Relaxed structures from a DFT study of H on S's site in HfS2 (P-3m1)

They can include metastable forms and reference structures, such as a clean host or a free molecule. Learned potentials proposed many of the starting structures, and made any amorphous part.

A periodic cell (HHf18S35, charge +1), relaxed in r2SCAN+rVV10:
54
Lattice="10.8913 0 0 5.4457 9.4321 0 0 0 11.7602" pbc="T T T"
Hf 3.641 0.003 0.017
Hf 7.267 0.005 0.016
Hf 10.898 6.299 0.021
Hf 5.453 3.132 0.097
Hf 7.289 6.31 0.119
Hf 14.512 6.308 0.105
H 10.89 2.088 0.673
S 3.549 2.107 1.445
S 7.355 2.11 1.444
S 9.105 5.162 1.442
S 12.678 5.171 1.448
S 7.206 8.455 1.442
S 14.578 8.461 1.449
S 5.452 5.245 1.501
S 10.896 8.386 1.453
S 1.816 1.054 4.453
S 5.451 1.055 4.454
S 9.087 1.056 4.454
S 3.637 4.195 4.457
S 7.265 4.195 4.458
S 10.898 4.188 4.452
S 5.453 7.339 4.458
S 9.078 7.339 4.455
S 12.714 7.338 4.454
Hf 0.005 0.001 5.894
Hf 3.634 0.005 5.889
Hf 7.264 0.003 5.888
Hf 1.823 3.147 5.892
Hf 5.45 3.148 5.893
Hf 9.078 3.148 5.893
Hf 3.638 6.29 5.89
Hf 7.266 6.289 5.894
Hf 10.896 6.288 5.887
S 3.636 2.098 7.329
S 7.265 2.098 7.327
S 10.897 2.099 7.325
S 5.45 5.243 7.33
S 9.082 5.245 7.328
S 12.711 5.243 7.325
S 7.268 8.386 7.327
S 10.896 8.386 7.323
S 14.525 8.386 7.325
S 9.065 1.047 10.297
S 1.831 1.051 10.303
S 10.899 4.211 10.298
S 5.449 1.074 10.372
S 3.665 4.215 10.361
S 7.229 4.205 10.359
S 5.44 7.308 10.362
S 9.06 7.327 10.374
S 12.728 7.325 10.374
Hf 1.857 3.177 11.643
Hf 9.051 3.176 11.642
Hf 5.45 9.4 11.648

A periodic cell (HHf18S35, atomic moments summing to 0.6 μB), relaxed in r2SCAN+rVV10:
54
Lattice="10.8913 0 0 5.4457 9.4321 0 0 0 11.7602" pbc="T T T"
Hf 3.637 0.003 0.022
Hf 7.267 0.008 0.029
Hf 10.893 6.294 0.022
Hf 5.458 3.138 0.082
Hf 7.268 6.295 0.093
Hf 14.523 6.304 0.088
H 10.888 2.098 0.659
S 3.559 2.101 1.45
S 9.096 5.165 1.447
S 12.678 5.173 1.45
S 7.207 8.437 1.444
S 7.348 2.106 1.454
S 5.45 5.237 1.509
S 10.892 8.383 1.459
S 14.58 8.451 1.451
S 1.814 1.055 4.458
S 5.452 1.055 4.455
S 9.088 1.056 4.456
S 3.635 4.195 4.464
S 7.267 4.196 4.463
S 10.898 4.191 4.459
S 5.451 7.345 4.463
S 9.081 7.34 4.458
S 12.715 7.34 4.454
Hf 0.003 0.004 5.899
Hf 3.635 0.006 5.888
Hf 7.266 0.004 5.887
Hf 1.822 3.147 5.899
Hf 5.451 3.147 5.895
Hf 9.081 3.146 5.896
Hf 3.636 6.292 5.892
Hf 7.265 6.291 5.893
Hf 10.898 6.291 5.889
S 3.636 2.098 7.329
S 7.266 2.096 7.325
S 10.896 2.1 7.331
S 5.45 5.242 7.327
S 9.083 5.245 7.325
S 12.711 5.245 7.326
S 7.269 8.389 7.326
S 10.897 8.389 7.322
S 14.523 8.388 7.326
S 1.848 1.048 10.307
S 9.051 1.039 10.295
S 3.66 4.214 10.348
S 7.236 4.201 10.331
S 10.902 4.226 10.306
S 5.436 7.32 10.334
S 5.452 1.071 10.363
S 9.063 7.334 10.376
S 12.728 7.334 10.369
Hf 9.049 3.171 11.65
Hf 5.453 9.405 11.648
Hf 1.86 3.172 11.669

A periodic cell (HHf36S71, atomic moments summing to 0.6 μB), relaxed in r2SCAN+rVV10:
108
Lattice="10.8913 -6.2881 -5.8801 0 12.5762 -5.8801 10.8913 6.2881 5.8801" pbc="T T T"
S 10.89 -2.084 -7.358
S 9.065 1.042 -7.301
S 12.715 1.042 -7.301
S 7.262 4.189 -7.305
S 10.889 4.192 -7.308
S 14.517 4.189 -7.304
S 5.441 7.343 -7.304
S 9.074 7.34 -7.314
S 12.706 7.34 -7.313
S 16.338 7.343 -7.304
S 3.62 10.482 -7.297
S 7.257 10.481 -7.307
S 10.89 10.478 -7.31
S 14.522 10.481 -7.307
S 18.16 10.481 -7.296
Hf 10.89 -0.002 -5.887
Hf 5.443 3.144 -5.874
Hf 9.08 3.144 -5.873
Hf 12.698 3.144 -5.873
Hf 16.336 3.144 -5.873
Hf 3.631 6.283 -5.873
Hf 7.26 6.288 -5.876
Hf 10.89 6.292 -5.876
Hf 14.52 6.288 -5.875
Hf 18.148 6.284 -5.873
Hf 5.45 9.437 -5.871
Hf 9.076 9.431 -5.871
Hf 12.704 9.431 -5.87
Hf 16.33 9.437 -5.87
Hf 7.258 12.568 -5.87
Hf 10.89 12.575 -5.876
Hf 14.522 12.569 -5.87
Hf 7.258 0.013 -5.845
Hf 14.521 0.013 -5.844
Hf 1.829 9.424 -5.843
Hf 19.95 9.423 -5.842
H 10.89 -4.187 -5.237
S 9.102 -1.13 -4.468
S 12.677 -1.131 -4.467
S 1.758 11.587 -4.464
S 20.022 11.587 -4.464
S 7.265 2.088 -4.429
S 10.889 2.076 -4.44
S 14.513 2.088 -4.428
S 5.445 5.237 -4.439
S 9.076 5.238 -4.443
S 12.704 5.238 -4.442
S 16.335 5.237 -4.438
S 3.63 8.388 -4.427
S 7.259 8.38 -4.439
S 10.89 8.381 -4.438
S 14.521 8.381 -4.438
S 18.149 8.388 -4.426
S 5.426 11.534 -4.437
S 9.075 11.524 -4.439
S 12.705 11.524 -4.439
S 16.354 11.534 -4.437
S 1.823 1.044 -1.481
S 19.957 1.044 -1.481
S 3.631 4.194 -1.453
S 18.148 4.194 -1.454
S 10.889 16.766 -1.452
S 9.068 1.048 -1.425
S 12.711 1.048 -1.424
S 5.441 1.059 -1.419
S 16.339 1.059 -1.418
S 7.238 4.187 -1.417
S 10.89 4.188 -1.432
S 14.541 4.187 -1.417
S 5.428 7.324 -1.418
S 9.067 7.333 -1.427
S 12.712 7.333 -1.428
S 16.351 7.324 -1.419
S 7.255 10.483 -1.427
S 10.89 10.488 -1.426
S 14.524 10.483 -1.428
S 9.079 13.645 -1.416
S 12.701 13.645 -1.416
Hf 1.854 3.163 -0.122
Hf 19.926 3.163 -0.123
Hf 3.626 0.004 0
Hf 18.154 0.004 0
Hf 5.457 3.134 0.036
Hf 9.079 3.143 0.006
Hf 12.701 3.143 0.006
Hf 16.323 3.134 0.037
Hf 7.257 6.284 0.014
Hf 10.889 6.283 0
Hf 14.523 6.285 0.014
Hf 9.074 9.428 0.002
Hf 12.705 9.427 0.002
Hf 10.89 12.575 0.014
S 3.547 2.109 1.419
S 10.89 2.091 1.44
S 18.232 2.109 1.42
S 9.074 5.234 1.44
S 12.705 5.235 1.44
S 7.257 8.382 1.441
S 10.89 8.378 1.433
S 14.522 8.382 1.44
S 9.072 11.525 1.439
S 12.707 11.525 1.439
S 7.253 2.087 1.452
S 14.527 2.088 1.452
S 5.437 5.231 1.456
S 16.342 5.232 1.455
S 10.89 14.677 1.454
Hf 10.89 6.242 5.754

A periodic cell (HHf36S71, charge +1), relaxed in r2SCAN+rVV10:
108
Lattice="10.8913 -6.2881 -5.8801 0 12.5762 -5.8801 10.8913 6.2881 5.8801" pbc="T T T"
S 10.89 -2.085 -7.365
S 9.068 1.042 -7.3
S 12.712 1.041 -7.3
S 7.263 4.189 -7.307
S 10.89 4.189 -7.307
S 14.518 4.189 -7.306
S 5.442 7.341 -7.307
S 9.08 7.34 -7.312
S 12.701 7.34 -7.312
S 16.338 7.341 -7.307
S 3.619 10.479 -7.3
S 7.256 10.484 -7.307
S 10.89 10.475 -7.313
S 14.525 10.483 -7.307
S 18.162 10.479 -7.3
Hf 10.89 0 -5.886
Hf 5.444 3.15 -5.875
Hf 9.08 3.148 -5.873
Hf 12.701 3.148 -5.873
Hf 16.338 3.149 -5.875
Hf 3.633 6.286 -5.874
Hf 7.263 6.291 -5.879
Hf 10.89 6.29 -5.871
Hf 14.518 6.291 -5.879
Hf 18.148 6.287 -5.874
Hf 5.45 9.436 -5.873
Hf 9.076 9.432 -5.871
Hf 12.705 9.432 -5.871
Hf 16.331 9.436 -5.873
Hf 7.26 12.572 -5.873
Hf 10.89 12.573 -5.88
Hf 14.521 12.572 -5.872
Hf 7.261 0.02 -5.844
Hf 14.52 0.02 -5.843
Hf 1.831 9.424 -5.843
Hf 19.95 9.425 -5.843
H 10.89 -4.192 -5.24
S 9.103 -1.129 -4.47
S 12.677 -1.128 -4.469
S 1.758 11.595 -4.469
S 20.022 11.595 -4.468
S 7.266 2.093 -4.429
S 10.89 2.079 -4.443
S 14.515 2.093 -4.428
S 5.447 5.243 -4.442
S 9.074 5.24 -4.441
S 12.706 5.24 -4.441
S 16.333 5.243 -4.442
S 3.63 8.393 -4.428
S 7.259 8.385 -4.441
S 10.89 8.385 -4.438
S 14.522 8.385 -4.441
S 18.152 8.393 -4.428
S 5.429 11.538 -4.442
S 9.075 11.53 -4.441
S 12.706 11.53 -4.441
S 16.351 11.538 -4.442
S 1.823 1.044 -1.483
S 19.957 1.043 -1.484
S 3.637 4.197 -1.457
S 18.146 4.197 -1.456
S 10.891 16.762 -1.455
S 9.07 1.049 -1.426
S 12.71 1.048 -1.426
S 5.441 1.059 -1.419
S 16.339 1.059 -1.419
S 7.24 4.187 -1.416
S 10.89 4.188 -1.431
S 14.54 4.186 -1.416
S 5.429 7.323 -1.416
S 9.067 7.333 -1.429
S 12.713 7.333 -1.429
S 16.351 7.324 -1.416
S 7.256 10.484 -1.43
S 10.89 10.49 -1.428
S 14.525 10.484 -1.43
S 9.08 13.646 -1.415
S 12.701 13.645 -1.416
Hf 1.859 3.171 -0.135
Hf 19.923 3.17 -0.135
Hf 3.629 0.002 -0.005
Hf 18.152 0.002 -0.005
Hf 5.46 3.135 0.036
Hf 9.079 3.144 0.005
Hf 12.701 3.144 0.005
Hf 16.321 3.135 0.036
Hf 7.259 6.288 0.013
Hf 10.89 6.29 -0.002
Hf 14.522 6.289 0.013
Hf 9.076 9.432 -0.001
Hf 12.704 9.432 -0.001
Hf 10.89 12.578 0.015
S 3.545 2.113 1.411
S 10.89 2.094 1.438
S 18.236 2.113 1.411
S 9.077 5.239 1.437
S 12.704 5.239 1.437
S 7.259 8.387 1.437
S 10.89 8.385 1.431
S 14.522 8.388 1.437
S 9.072 11.529 1.438
S 12.709 11.529 1.438
S 7.254 2.094 1.452
S 14.527 2.094 1.452
S 5.436 5.236 1.452
S 16.345 5.236 1.451
S 10.89 14.683 1.453
Hf 10.89 6.239 5.746

A periodic cell (HHf18S35, charge +1), relaxed in HSE06:
54
Lattice="10.8913 0 0 5.4457 9.4321 0 0 0 11.7602" pbc="T T T"
Hf 3.641 0.003 0.018
Hf 7.264 0.002 0.018
Hf 10.898 6.298 0.021
Hf 5.454 3.134 0.098
Hf 7.286 6.308 0.12
Hf 14.514 6.31 0.106
H 10.892 2.089 0.65
S 3.548 2.108 1.443
S 7.356 2.109 1.444
S 9.106 5.163 1.441
S 12.679 5.171 1.446
S 7.206 8.455 1.441
S 14.577 8.462 1.45
S 5.449 5.245 1.502
S 10.894 8.386 1.451
S 1.818 1.054 4.454
S 5.451 1.055 4.456
S 9.086 1.056 4.455
S 3.637 4.195 4.459
S 7.264 4.196 4.46
S 10.897 4.189 4.453
S 5.452 7.338 4.461
S 9.078 7.338 4.456
S 12.714 7.337 4.455
Hf 0.006 0.002 5.892
Hf 3.635 0.004 5.887
Hf 7.265 0.003 5.886
Hf 1.822 3.147 5.89
Hf 5.45 3.149 5.894
Hf 9.079 3.149 5.892
Hf 3.637 6.289 5.891
Hf 7.266 6.289 5.895
Hf 10.896 6.289 5.885
S 3.635 2.097 7.324
S 7.266 2.097 7.322
S 10.896 2.1 7.322
S 5.45 5.243 7.328
S 9.084 5.245 7.325
S 12.71 5.243 7.321
S 7.269 8.388 7.324
S 10.896 8.386 7.317
S 14.525 8.387 7.321
S 9.062 1.045 10.304
S 1.831 1.051 10.309
S 10.899 4.213 10.303
S 5.449 1.076 10.377
S 3.668 4.218 10.367
S 7.227 4.207 10.363
S 5.442 7.304 10.363
S 9.057 7.325 10.38
S 12.73 7.324 10.378
Hf 1.858 3.179 11.645
Hf 9.049 3.177 11.645
Hf 5.45 9.397 11.651

A periodic cell (HHf18S35, net moment 1 μB), relaxed in HSE06:
54
Lattice="10.8913 0 0 5.4457 9.4321 0 0 0 11.7602" pbc="T T T"
Hf 3.636 0.002 0.025
Hf 7.266 0.009 0.033
Hf 10.892 6.292 0.023
Hf 5.46 3.14 0.084
Hf 7.263 6.289 0.09
Hf 14.525 6.302 0.088
H 10.89 2.102 0.645
S 9.097 5.165 1.448
S 7.208 8.436 1.444
S 3.559 2.1 1.452
S 7.348 2.105 1.456
S 5.449 5.235 1.513
S 12.678 5.172 1.452
S 10.893 8.385 1.461
S 14.579 8.452 1.452
S 1.815 1.055 4.456
S 5.452 1.056 4.454
S 9.088 1.056 4.453
S 3.635 4.195 4.464
S 7.267 4.195 4.463
S 10.897 4.19 4.458
S 5.451 7.345 4.463
S 9.079 7.341 4.458
S 12.715 7.34 4.454
Hf 0.003 0.005 5.896
Hf 3.636 0.008 5.885
Hf 7.267 0.005 5.883
Hf 1.821 3.146 5.896
Hf 5.451 3.147 5.894
Hf 9.081 3.146 5.895
Hf 3.636 6.293 5.892
Hf 7.264 6.291 5.893
Hf 10.899 6.292 5.886
S 3.636 2.098 7.326
S 7.267 2.096 7.323
S 10.896 2.1 7.329
S 5.449 5.243 7.324
S 9.084 5.245 7.321
S 12.711 5.245 7.323
S 7.269 8.391 7.321
S 10.898 8.39 7.316
S 14.524 8.39 7.323
S 1.849 1.047 10.311
S 9.052 1.039 10.3
S 7.237 4.2 10.33
S 10.902 4.227 10.31
S 5.434 7.321 10.334
S 5.45 1.073 10.367
S 3.663 4.215 10.353
S 9.06 7.333 10.38
S 12.73 7.333 10.375
Hf 1.861 3.171 11.673
Hf 9.049 3.169 11.656
Hf 5.454 9.405 11.653

A periodic cell (HHf18S35, charge +1), relaxed in DD-RSH-CAM:
54
Lattice="10.8913 0 0 5.4457 9.4321 0 0 0 11.7602" pbc="T T T"
Hf 3.641 0.004 0.018
Hf 7.264 0.003 0.019
Hf 10.899 6.3 0.022
Hf 5.455 3.134 0.101
Hf 7.284 6.307 0.122
Hf 14.515 6.31 0.108
H 10.893 2.093 0.64
S 3.548 2.108 1.448
S 7.356 2.108 1.45
S 9.107 5.161 1.444
S 12.678 5.169 1.45
S 7.206 8.456 1.445
S 5.449 5.244 1.51
S 10.894 8.387 1.456
S 14.578 8.464 1.454
S 10.896 4.189 4.449
S 1.818 1.053 4.45
S 5.451 1.055 4.452
S 9.086 1.055 4.451
S 3.637 4.194 4.455
S 7.265 4.196 4.457
S 5.452 7.339 4.457
S 9.078 7.338 4.452
S 12.714 7.338 4.451
Hf 0.005 0.002 5.892
Hf 3.635 0.004 5.887
Hf 7.265 0.003 5.886
Hf 1.822 3.147 5.891
Hf 5.45 3.148 5.894
Hf 9.08 3.148 5.892
Hf 3.636 6.29 5.891
Hf 7.266 6.29 5.895
Hf 10.896 6.289 5.885
S 3.635 2.097 7.328
S 7.267 2.097 7.327
S 10.897 2.1 7.327
S 5.45 5.244 7.331
S 9.084 5.244 7.328
S 12.71 5.243 7.325
S 7.269 8.389 7.328
S 10.897 8.386 7.322
S 14.525 8.388 7.325
S 1.832 1.05 10.303
S 9.061 1.043 10.298
S 10.898 4.213 10.3
S 5.449 1.078 10.374
S 3.671 4.219 10.363
S 7.225 4.208 10.358
S 5.441 7.302 10.359
S 9.055 7.325 10.378
S 12.732 7.324 10.375
Hf 1.861 3.177 11.643
Hf 9.046 3.175 11.643
Hf 5.451 9.396 11.649

A periodic cell (HHf18S35, net moment 1 μB), relaxed in DD-RSH-CAM:
54
Lattice="10.8913 0 0 5.4457 9.4321 0 0 0 11.7602" pbc="T T T"
Hf 3.633 0.002 0.024
Hf 7.27 0.005 0.032
Hf 10.895 6.289 0.023
Hf 5.456 3.143 0.083
Hf 7.263 6.293 0.092
Hf 14.523 6.302 0.088
H 10.893 2.098 0.61
S 3.561 2.099 1.456
S 7.344 2.104 1.456
S 5.448 5.239 1.512
S 9.097 5.171 1.452
S 12.68 5.176 1.46
S 7.21 8.435 1.451
S 10.893 8.383 1.458
S 14.578 8.446 1.459
S 1.819 1.057 4.458
S 5.449 1.056 4.455
S 9.088 1.057 4.458
S 3.636 4.195 4.459
S 7.266 4.199 4.459
S 10.896 4.193 4.455
S 5.452 7.34 4.462
S 9.079 7.337 4.451
S 12.713 7.337 4.454
Hf 0.007 0.001 5.897
Hf 7.263 0.002 5.885
Hf 1.821 3.152 5.896
Hf 5.452 3.151 5.893
Hf 9.08 3.153 5.895
Hf 3.636 6.289 5.892
Hf 7.268 6.292 5.893
Hf 10.894 6.292 5.887
Hf 9.082 9.431 5.886
S 3.636 2.095 7.323
S 7.267 2.097 7.323
S 10.896 2.101 7.327
S 5.453 5.247 7.327
S 9.084 5.248 7.328
S 12.708 5.25 7.326
S 7.271 8.388 7.328
S 10.898 8.387 7.322
S 14.523 8.388 7.323
S 9.059 1.043 10.306
S 1.839 1.054 10.318
S 3.665 4.219 10.345
S 7.23 4.206 10.327
S 10.903 4.22 10.312
S 5.433 7.312 10.328
S 5.453 1.073 10.368
S 9.062 7.33 10.378
S 12.73 7.331 10.369
Hf 1.87 3.181 11.676
Hf 9.042 3.178 11.656
Hf 5.453 9.39 11.656
